Relaxed structures: Pb4SnSe3Te2

In Pb4SnSe3Te2, one Te atom in 6 (site 2 of 2) was replaced by I or Bi. All runs used one cell of 30 atoms, in which the atoms and the lattice relaxed.

I substituting for Te (site 2 of 2) in Pb4SnSe3Te2 (Cm), 1 in 6, relaxed in PBE:
30
Lattice="0.0284 -7.679 0.0243 -6.6644 -3.8149 -0.0243 2.1307 -1.2301 -18.6963" pbc="T T T"
Se -4.512 -7.622 -17.123
Se -0.073 -7.62 -17.101
Se -2.291 -3.776 -17.123
Pb -4.508 -10.033 -15.374
Pb -2.172 -6.408 -15.372
Pb -0.201 -2.574 -15.374
Te -2.263 -8.912 -13.269
I -4.503 -5.063 -13.286
Te -0.049 -5.078 -13.269
Pb -4.482 -7.758 -11.147
Pb -0.143 -7.58 -11.125
Pb -2.158 -3.733 -11.147
Te -4.465 -10.22 -9.208
Te -2.276 -6.348 -9.207
Te -0.017 -2.517 -9.208
Pb -2.226 -8.935 -7.141
Pb -4.462 -5.086 -7.095
Pb -0.01 -5.099 -7.141
Se 0 -7.663 -5.375
Se -4.451 -7.645 -5.404
Se -2.241 -3.817 -5.404
Pb -4.432 -10.213 -3.581
Pb -2.217 -6.383 -3.581
Pb -0.007 -2.549 -3.581
Se -2.18 -8.936 -1.782
Se -4.458 -5.089 -1.803
Se 0.013 -5.138 -1.782
Sn -4.437 -7.656 -0.116
Sn 0.018 -7.673 -0.14
Sn -2.224 -3.823 -0.116

Bi substituting for Te (site 2 of 2) in Pb4SnSe3Te2 (Cm), 1 in 6, spin-polarized, relaxed in PBE:
30
Lattice="0.0355 -7.7322 -0.0011 -6.714 -3.8354 0.0011 2.2544 -1.3016 -18.3222" pbc="T T T"
Se -4.408 -7.753 -16.77
Se 0.096 -7.767 -16.784
Se -2.168 -3.873 -16.77
Pb -4.514 -10.263 -14.949
Pb -2.279 -6.396 -14.93
Pb -0.047 -2.527 -14.949
Te -2.177 -9.042 -12.997
Te 0.064 -5.161 -12.997
Bi -4.437 -5.15 -12.995
Pb -4.459 -7.688 -10.998
Pb 0.041 -7.736 -11.041
Pb -2.25 -3.862 -10.998
Te -4.393 -10.302 -9.032
Te -2.164 -6.463 -9.017
Te 0.047 -2.612 -9.032
Pb -2.218 -9.009 -7.039
Pb -4.449 -5.143 -7.039
Pb 0.015 -5.142 -7.039
Se 0.121 -7.782 -5.298
Se -4.39 -7.74 -5.309
Se -2.171 -3.895 -5.309
Pb -4.498 -10.281 -3.514
Pb -2.268 -6.403 -3.517
Pb -0.024 -2.532 -3.514
Se -2.104 -9.028 -1.77
Se -4.408 -5.167 -1.791
Se 0.088 -5.232 -1.77
Sn -4.579 -7.651 -0.067
Sn -2.342 -3.776 -0.067
Sn -0.094 -7.658 -0.046
